Computed properties of TiV2Rh9 (P-3m1)

TiV2Rh9 was derived from TiRh3 (Pm-3m) by replacing 66.7% of the Ti by V in an ordered pattern.

r2SCAN: meta-GGA DFT (our DFT code), gave the structure
HSE06: hybrid DFT (our DFT code), relaxed for itself
PBEsol: plane-wave DFT (our DFT code), relaxed for itself

Computing times, on virtual CPUs of a shared AMD EPYC server
Method | k-points | One run
r2SCAN (our DFT code) | 7×7×5 | 69 s on 1 CPU
PBEsol (our DFT code) | 7×7×5 | 43 s on 1 CPU
MS-PBEl (VASP) | 7×7×5 | not given
HSE06 (our DFT code) | 7×7×5 | 96 s on 8 CPUs
One run is the wall time to compute the 12-atom cell from scratch, at fixed geometry with those k-points, plus any analysis of its bands, orbitals and charges, which differs between methods.

HSE06 tends to make a metal's bands too wide and its moments too large, so a GGA is often nearer to measurement. The density of states is a broadened average over interpolated bands, and can be 20% or more from the value at the Fermi level itself.

Property | r2SCAN | HSE06 | PBEsol
Formation energy (eV/atom) | −0.511 | −0.609 | −0.487
Volume per atom (Å³) | 13.60 | 13.38 | 13.39
Bulk modulus (GPa) | n/a | n/a | 279
Density of states within 0.4 eV of E_F (states/eV per atom) | 0.66 | 0.42 | 0.70
Shear modulus (GPa) | n/a | n/a | 167
Debye temperature from elasticity (K) | n/a | n/a | 540

It has no band gap in r2SCAN, and the states at the Fermi level are mainly Rh d. It has none in HSE06 either.

At 0 K, r2SCAN finds no imaginary vibration at the zone centre. Its r2SCAN energy of mixing from TiRh3 and VRh3 in the Pm-3m structure is −9 meV/atom.

The crystal is trigonal (P-3m1). Its primitive cell in fractional coordinates:
a, b, c = 5.358, 5.358, 6.563 Å; α, β, γ = 90°, 90°, 60°
V 0 0 0.0017
V 0.6667 0.6667 0.665
Ti 0.3333 0.3333 0.3333
Rh 0.9972 0.5014 0.9969
Rh 0.3333 0.8333 0.3333
Rh 0.6694 0.1653 0.6698
Rh 0.5014 0.9972 0.9969
Rh 0.8333 0.3333 0.3333
Rh 0.1653 0.6694 0.6698
Rh 0.1653 0.1653 0.6698
Rh 0.5014 0.5014 0.9969
Rh 0.8333 0.8333 0.3333